Relaxed structures: BaSrSe2O6

In BaSrSe2O6, every Sr atom was replaced by Mg, Ca or Cd. Each began in the structure of BaSrSe2O6, and the atoms and the lattice relaxed within its symmetry.

BaSrSe2O6 (R-3), relaxed in r2SCAN+D3(BJ) (our DFT code):
{"group": "R-3", "cell": {"a": 5.855, "c": 17.855}, "sites": [["Ba", "3a", 0, 0, 0], ["O", "18f", 0.0343, 0.2796, 0.2479], ["Se", "6c", 0, 0, 0.2081], ["Sr", "3b", 0, 0, 0.5]]}

BaSrSe2O6 (R-3), relaxed in SCAN+rVV10 (VASP):
{"group": "R-3", "cell": {"a": 5.869, "c": 17.718}, "sites": [["Ba", "3a", 0, 0, 0], ["O", "18f", 0.031, 0.2791, 0.2474], ["Se", "6c", 0, 0, 0.2071], ["Sr", "3b", 0, 0, 0.5]]}

BaSrSe2O6 (R-3), relaxed in r2SCANh+SOC (our DFT code):
{"group": "R-3", "cell": {"a": 5.857, "c": 18.047}, "sites": [["Ba", "3a", 0, 0, 0], ["O", "18f", 0.0342, 0.2784, 0.2473], ["Se", "6c", 0, 0, 0.2083], ["Sr", "3b", 0, 0, 0.5]]}

BaSrSe2O6 (R-3), relaxed in LDA (SIESTA):
{"group": "R-3", "cell": {"a": 5.854, "c": 17.164}, "sites": [["Ba", "3a", 0, 0, 0], ["O", "18f", 0.0185, 0.7373, 0.2451], ["Se", "6c", 0, 0, 0.201], ["Sr", "3b", 0, 0, 0.5]]}

BaMgSe2O6 (R-3), relaxed in PBEsol (our DFT code):
{"group": "R-3", "cell": {"a": 5.424, "c": 17.395}, "sites": [["Ba", "3a", 0, 0, 0], ["Mg", "3b", 0, 0, 0.5], ["O", "18f", 0.0145, 0.5782, 0.9074], ["Se", "6c", 0, 0, 0.1982]]}

BaMgSe2O6 (R-3), relaxed in r2SCAN (our DFT code):
{"group": "R-3", "cell": {"a": 5.441, "c": 17.448}, "sites": [["Ba", "3a", 0, 0, 0], ["Mg", "3b", 0, 0, 0.5], ["O", "18f", 0.0134, 0.5598, 0.908], ["Se", "6c", 0, 0, 0.1997]]}

BaMgSe2O6 (R-3), relaxed in r2SCAN+D3(BJ) (our DFT code):
{"group": "R-3", "cell": {"a": 5.421, "c": 17.286}, "sites": [["Ba", "3a", 0, 0, 0], ["Mg", "3b", 0, 0, 0.5], ["O", "18f", 0.0125, 0.5584, 0.9086], ["Se", "6c", 0, 0, 0.1999]]}

BaMgSe2O6 (R-3), relaxed in r2SCANh+SOC (our DFT code):
{"group": "R-3", "cell": {"a": 5.429, "c": 17.409}, "sites": [["Ba", "3a", 0, 0, 0], ["Mg", "3b", 0, 0, 0.5], ["O", "18f", 0.0141, 0.4555, 0.9078], ["Se", "6c", 0, 0, 0.1996]]}

BaCaSe2O6 (R-3), relaxed in PBEsol (our DFT code):
{"group": "R-3", "cell": {"a": 5.685, "c": 17.672}, "sites": [["Ba", "3a", 0, 0, 0], ["Ca", "3b", 0, 0, 0.5], ["O", "18f", 0.039, 0.4201, 0.9105], ["Se", "6c", 0, 0, 0.2027]]}

BaCaSe2O6 (R-3), relaxed in r2SCAN (our DFT code):
{"group": "R-3", "cell": {"a": 5.703, "c": 17.86}, "sites": [["Ba", "3a", 0, 0, 0], ["Ca", "3b", 0, 0, 0.5], ["O", "18f", 0.038, 0.4303, 0.9117], ["Se", "6c", 0, 0, 0.2049]]}

BaCaSe2O6 (R-3), relaxed in r2SCAN+D3(BJ) (our DFT code):
{"group": "R-3", "cell": {"a": 5.687, "c": 17.669}, "sites": [["Ba", "3a", 0, 0, 0], ["Ca", "3b", 0, 0, 0.5], ["O", "18f", 0.0373, 0.4305, 0.9122], ["Se", "6c", 0, 0, 0.2049]]}

BaCaSe2O6 (R-3), relaxed in r2SCANh+SOC (our DFT code):
{"group": "R-3", "cell": {"a": 5.697, "c": 17.808}, "sites": [["Ba", "3a", 0, 0, 0], ["Ca", "3b", 0, 0, 0.5], ["O", "18f", 0.0391, 0.6073, 0.9115], ["Se", "6c", 0, 0, 0.2049]]}

BaCdSe2O6 (R-3), relaxed in PBEsol (our DFT code) (doubtful: two programs disagree under PBEsol):
{"group": "R-3", "cell": {"a": 5.585, "c": 17.966}, "sites": [["Ba", "3a", 0, 0, 0], ["Cd", "3b", 0, 0, 0.5], ["O", "18f", 0.0336, 0.4202, 0.9111], ["Se", "6c", 0, 0, 0.2027]]}

BaCdSe2O6 (R-3), relaxed in r2SCAN (our DFT code) (doubtful: two programs disagree under PBEsol):
{"group": "R-3", "cell": {"a": 5.606, "c": 18.081}, "sites": [["Ba", "3a", 0, 0, 0], ["Cd", "3b", 0, 0, 0.5], ["O", "18f", 0.032, 0.6004, 0.9122], ["Se", "6c", 0, 0, 0.2049]]}

BaCdSe2O6 (R-3), relaxed in r2SCAN+D3(BJ) (our DFT code):
{"group": "R-3", "cell": {"a": 5.591, "c": 17.892}, "sites": [["Ba", "3a", 0, 0, 0], ["Cd", "3b", 0, 0, 0.5], ["O", "18f", 0.0314, 0.432, 0.9129], ["Se", "6c", 0, 0, 0.205]]}

BaCdSe2O6 (R-3), relaxed in SCAN+rVV10 (VASP):
{"group": "R-3", "cell": {"a": 5.598, "c": 17.861}, "sites": [["Ba", "3a", 0, 0, 0], ["Cd", "3b", 0, 0, 0.5], ["O", "18f", 0.0316, 0.6034, 0.9126], ["Se", "6c", 0, 0, 0.2044]]}

BaCdSe2O6 (R-3), relaxed in r2SCANh+SOC (our DFT code):
{"group": "R-3", "cell": {"a": 5.599, "c": 18.008}, "sites": [["Ba", "3a", 0, 0, 0], ["Cd", "3b", 0, 0, 0.5], ["O", "18f", 0.033, 0.4332, 0.9119], ["Se", "6c", 0, 0, 0.2048]]}

BaCdSe2O6 (R-3), relaxed in LDA (SIESTA):
{"group": "R-3", "cell": {"a": 5.579, "c": 17.519}, "sites": [["Ba", "3a", 0, 0, 0], ["Cd", "3b", 0, 0, 0.5], ["O", "18f", 0.0299, 0.62, 0.9103], ["Se", "6c", 0, 0, 0.1985]]}

BaCdSe2O6 (R-3), held on the lattice of BaSrSe2O6, relaxed in HSE06 (our DFT code):
{"group": "R-3", "cell": {"a": 5.86, "c": 18.287}, "sites": [["Ba", "3a", 0, 0, 0], ["Cd", "3b", 0, 0, 0.5], ["O", "18f", 0.0448, 0.6072, 0.9076], ["Se", "6c", 0, 0, 0.2018]]}

BaCdSe2O6 (R-3), held on the lattice of BaSrSe2O6, relaxed in PBEsol (our DFT code):
{"group": "R-3", "cell": {"a": 5.847, "c": 17.836}, "sites": [["Ba", "3a", 0, 0, 0], ["Cd", "3b", 0, 0, 0.5], ["O", "18f", 0.0438, 0.6161, 0.908], ["Se", "6c", 0, 0, 0.2002]]}

BaCdSe2O6 (R-3), held on the lattice of BaSrSe2O6, relaxed in r2SCAN (our DFT code):
{"group": "R-3", "cell": {"a": 5.862, "c": 18.12}, "sites": [["Ba", "3a", 0, 0, 0], ["Cd", "3b", 0, 0, 0.5], ["O", "18f", 0.0424, 0.6038, 0.9085], ["Se", "6c", 0, 0, 0.2019]]}

BaCdSe2O6 (R-3), held on the lattice of BaSrSe2O6, relaxed in r2SCAN+D3(BJ) (our DFT code):
{"group": "R-3", "cell": {"a": 5.855, "c": 17.857}, "sites": [["Ba", "3a", 0, 0, 0], ["Cd", "3b", 0, 0, 0.5], ["O", "18f", 0.0423, 0.604, 0.9091], ["Se", "6c", 0, 0, 0.2019]]}

BaCdSe2O6 (R-3), held on the lattice of BaSrSe2O6, relaxed in r2SCANh+SOC (our DFT code):
{"group": "R-3", "cell": {"a": 5.856, "c": 18.053}, "sites": [["Ba", "3a", 0, 0, 0], ["Cd", "3b", 0, 0, 0.5], ["O", "18f", 0.0433, 0.6029, 0.9081], ["Se", "6c", 0, 0, 0.2017]]}
